Relaxed structures: Hf2TiNb3N6

One point defect at a time was put into Hf2TiNb3N6: N vacancy (site 3 of 6); N vacancy (site 5 of 6); Ti vacancy. The perfect cell has 48 atoms. Its lattice was held, and the atoms relaxed.

Hf2TiNb3N6 (P3m1), relaxed in r2SCAN:
{"group": "P3m1", "cell": {"a": 3.018, "c": 16.392}, "sites": [["Hf", "1c", "2/3", "1/3", 0.2574], ["Hf", "1c", "2/3", "1/3", 0.9164], ["N", "1b", "1/3", "2/3", 0.0036], ["N", "1b", "1/3", "2/3", 0.1691], ["N", "1b", "1/3", "2/3", 0.3392], ["N", "1b", "1/3", "2/3", 0.4961], ["N", "1b", "1/3", "2/3", 0.663], ["N", "1b", "1/3", "2/3", 0.8294], ["Nb", "1a", 0, 0, 0.0862], ["Nb", "1a", 0, 0, 0.7473], ["Nb", "1c", "2/3", "1/3", 0.5778], ["Ti", "1a", 0, 0, 0.4145]]}

A neutral N vacancy (site 3 of 6) in Hf2TiNb3N6 (P3m1), 48-atom cell, relaxed in r2SCAN:
{"group": "P3m1", "cell": {"a": 6.037, "c": 16.392}, "sites": [["Hf", "1c", "2/3", "1/3", 0.0851], ["Hf", "1c", "2/3", "1/3", 0.7421], ["Hf", "3d", 0.1656, 0.3312, 0.0851], ["Hf", "3d", 0.1667, 0.3335, 0.7426], ["N", "1a", 0, 0, 0.1736], ["N", "1a", 0, 0, 0.5002], ["N", "1a", 0, 0, 0.6598], ["N", "1a", 0, 0, 0.8313], ["N", "1a", 0, 0, 0.9973], ["N", "3d", 0.0001, 0.5001, 0.6605], ["N", "3d", 0.0004, 0.5002, 0.3368], ["N", "3d", 0.0005, 0.5003, 0.9973], ["N", "3d", 0.004, 0.502, 0.1704], ["N", "3d", 0.5, 0.0001, 0.8315], ["N", "3d", 0.502, 0.004, 0.5035], ["Nb", "1b", "1/3", "2/3", 0.2536], ["Nb", "1b", "1/3", "2/3", 0.9147], ["Nb", "1c", "2/3", "1/3", 0.4208], ["Nb", "3d", 0.1683, 0.3366, 0.4205], ["Nb", "3d", 0.3335, 0.1668, 0.9144], ["Nb", "3d", 0.3367, 0.1683, 0.2542], ["Ti", "1b", "1/3", "2/3", 0.5833], ["Ti", "3d", 0.3324, 0.1662, 0.5837]]}

A neutral N vacancy (site 3 of 6) in Hf2TiNb3N6 (P3m1), 48-atom cell, relaxed in PBE:
{"group": "P3m1", "cell": {"a": 6.064, "c": 16.419}, "sites": [["Hf", "1c", "2/3", "1/3", 0.0853], ["Hf", "1c", "2/3", "1/3", 0.7421], ["Hf", "3d", 0.1658, 0.3317, 0.0854], ["Hf", "3d", 0.1667, 0.3334, 0.7427], ["N", "1a", 0, 0, 0.1744], ["N", "1a", 0, 0, 0.4992], ["N", "1a", 0, 0, 0.6594], ["N", "1a", 0, 0, 0.8319], ["N", "1a", 0, 0, 0.9973], ["N", "3d", 0.0003, 0.5001, 0.6601], ["N", "3d", 0.0003, 0.5001, 0.9971], ["N", "3d", 0.0003, 0.5001, 0.3369], ["N", "3d", 0.0038, 0.5019, 0.1709], ["N", "3d", 0.5, 0.0001, 0.8321], ["N", "3d", 0.5021, 0.0041, 0.503], ["Nb", "1b", "1/3", "2/3", 0.254], ["Nb", "1b", "1/3", "2/3", 0.9149], ["Nb", "1c", "2/3", "1/3", 0.4205], ["Nb", "3d", 0.1684, 0.3367, 0.4204], ["Nb", "3d", 0.3335, 0.1668, 0.9146], ["Nb", "3d", 0.3369, 0.1684, 0.2543], ["Ti", "1b", "1/3", "2/3", 0.5827], ["Ti", "3d", 0.3326, 0.1663, 0.583]]}

A neutral N vacancy (site 5 of 6) in Hf2TiNb3N6 (P3m1), 48-atom cell, relaxed in r2SCAN:
{"group": "P3m1", "cell": {"a": 6.037, "c": 16.392}, "sites": [["Hf", "1c", "2/3", "1/3", 0.0832], ["Hf", "1c", "2/3", "1/3", 0.7412], ["Hf", "3d", 0.1666, 0.3332, 0.0834], ["Hf", "3d", 0.1676, 0.3351, 0.7421], ["N", "1a", 0, 0, 0.1708], ["N", "1a", 0, 0, 0.3382], ["N", "1a", 0, 0, 0.509], ["N", "1a", 0, 0, 0.8298], ["N", "1a", 0, 0, 0.9959], ["N", "3d", 0.0001, 0.5, 0.6599], ["N", "3d", 0.0002, 0.5001, 0.8304], ["N", "3d", 0.0007, 0.5004, 0.3377], ["N", "3d", 0.5, 0.0001, 0.1707], ["N", "3d", 0.5003, 0.0006, 0.996], ["N", "3d", 0.501, 0.002, 0.5039], ["Nb", "1b", "1/3", "2/3", 0.2532], ["Nb", "1b", "1/3", "2/3", 0.9139], ["Nb", "1c", "2/3", "1/3", 0.4218], ["Nb", "3d", 0.1664, 0.3328, 0.4238], ["Nb", "3d", 0.3328, 0.1664, 0.9128], ["Nb", "3d", 0.3332, 0.1666, 0.2531], ["Ti", "1b", "1/3", "2/3", 0.5873], ["Ti", "3d", 0.3364, 0.1682, 0.5847]]}

A neutral N vacancy (site 5 of 6) in Hf2TiNb3N6 (P3m1), 48-atom cell, relaxed in PBE:
{"group": "P3m1", "cell": {"a": 6.064, "c": 16.419}, "sites": [["Hf", "1c", "2/3", "1/3", 0.0835], ["Hf", "1c", "2/3", "1/3", 0.7414], ["Hf", "3d", 0.1666, 0.3332, 0.0837], ["Hf", "3d", 0.1678, 0.3356, 0.7426], ["N", "1a", 0, 0, 0.1714], ["N", "1a", 0, 0, 0.3382], ["N", "1a", 0, 0, 0.5084], ["N", "1a", 0, 0, 0.8305], ["N", "1a", 0, 0, 0.9959], ["N", "3d", 0.0004, 0.5002, 0.8312], ["N", "3d", 0.0005, 0.5002, 0.6597], ["N", "3d", 0.001, 0.5005, 0.3376], ["N", "3d", 0.5, 0.0001, 0.1713], ["N", "3d", 0.5003, 0.0006, 0.9961], ["N", "3d", 0.5011, 0.0022, 0.5029], ["Nb", "1b", "1/3", "2/3", 0.2535], ["Nb", "1b", "1/3", "2/3", 0.9143], ["Nb", "1c", "2/3", "1/3", 0.421], ["Nb", "3d", 0.1663, 0.3327, 0.4235], ["Nb", "3d", 0.3328, 0.1664, 0.9131], ["Nb", "3d", 0.3332, 0.1666, 0.2532], ["Ti", "1b", "1/3", "2/3", 0.5867], ["Ti", "3d", 0.3391, 0.1695, 0.5834]]}

A neutral Ti vacancy in Hf2TiNb3N6 (P3m1), 48-atom cell, relaxed in r2SCAN:
{"group": "P3m1", "cell": {"a": 6.037, "c": 16.392}, "sites": [["Hf", "1b", "1/3", "2/3", 0.0838], ["Hf", "1b", "1/3", "2/3", 0.7467], ["Hf", "3d", 0.3277, 0.1638, 0.7396], ["Hf", "3d", 0.3332, 0.1666, 0.0836], ["N", "1c", "2/3", "1/3", 0.1711], ["N", "1c", "2/3", "1/3", 0.3381], ["N", "1c", "2/3", "1/3", 0.5041], ["N", "1c", "2/3", "1/3", 0.6585], ["N", "1c", "2/3", "1/3", 0.8301], ["N", "1c", "2/3", "1/3", 0.9957], ["N", "3d", 0.1647, 0.3295, 0.3373], ["N", "3d", 0.165, 0.3301, 0.8316], ["N", "3d", 0.1667, 0.3334, 0.171], ["N", "3d", 0.167, 0.3339, 0.9961], ["N", "3d", 0.1743, 0.3485, 0.664], ["N", "3d", 0.175, 0.35, 0.502], ["Nb", "1a", 0, 0, 0.2534], ["Nb", "1a", 0, 0, 0.9137], ["Nb", "1b", "1/3", "2/3", 0.4197], ["Nb", "3d", 0.3315, 0.1657, 0.4254], ["Nb", "3d", 0.5004, 0.0008, 0.9131], ["Nb", "3d", 0.5004, 0.0009, 0.2534], ["Ti", "3d", 0.0174, 0.5087, 0.5829]]}

A neutral Ti vacancy in Hf2TiNb3N6 (P3m1), 48-atom cell, relaxed in PBE:
{"group": "P3m1", "cell": {"a": 6.064, "c": 16.419}, "sites": [["Hf", "1b", "1/3", "2/3", 0.084], ["Hf", "1b", "1/3", "2/3", 0.7464], ["Hf", "3d", 0.3288, 0.1644, 0.7396], ["Hf", "3d", 0.3332, 0.1666, 0.0838], ["N", "1c", "2/3", "1/3", 0.1716], ["N", "1c", "2/3", "1/3", 0.3383], ["N", "1c", "2/3", "1/3", 0.5036], ["N", "1c", "2/3", "1/3", 0.6579], ["N", "1c", "2/3", "1/3", 0.8306], ["N", "1c", "2/3", "1/3", 0.9957], ["N", "3d", 0.1646, 0.3292, 0.3374], ["N", "3d", 0.1649, 0.3298, 0.832], ["N", "3d", 0.1667, 0.3334, 0.1715], ["N", "3d", 0.167, 0.3339, 0.996], ["N", "3d", 0.1736, 0.3473, 0.6633], ["N", "3d", 0.1745, 0.349, 0.5014], ["Nb", "1a", 0, 0, 0.2537], ["Nb", "1a", 0, 0, 0.9138], ["Nb", "1b", "1/3", "2/3", 0.4194], ["Nb", "3d", 0.3314, 0.1657, 0.4253], ["Nb", "3d", 0.5004, 0.0007, 0.9132], ["Nb", "3d", 0.5004, 0.0008, 0.2537], ["Ti", "3d", 0.0161, 0.5081, 0.5828]]}
